Relaxed structures from a DFT study of SnO2 (P42/mnm) with As on 6.25% of the Sn sites (1.7×10²¹ cm⁻³); periodic array of neutral dopants, at the undoped r2SCAN lattice

They can include metastable forms, forms that only their symmetry keeps from distorting, and reference structures, such as a clean host or a free molecule. Many lattices were held, and may come from another functional.

A doped cell (Sn15AsO32), relaxed in r2SCAN on the undoped crystal's lattice:
{"group": "Fmmm", "cell": {"a": 12.804, "b": 13.461, "c": 13.461}, "sites": [["As", "4a", 0, 0, 0], ["O", "8i", 0, 0, 0.1432], ["O", "8i", 0, 0, 0.3441], ["O", "16j", 0.25, 0.25, 0.0965], ["O", "16m", 0, 0.2478, 0.4025], ["O", "16n", 0.2495, 0, 0.3476], ["O", "16o", 0.1149, 0.0929, 0], ["O", "16o", 0.1259, 0.0969, 0.5], ["O", "32p", 0.125, 0.1527, 0.248], ["Sn", "4b", 0, 0, 0.5], ["Sn", "8c", 0, 0.25, 0.25], ["Sn", "8f", 0.25, 0.25, 0.25], ["Sn", "8g", 0.248, 0, 0], ["Sn", "16n", 0.1248, 0, 0.2475], ["Sn", "16o", 0.124, 0.2499, 0]]}
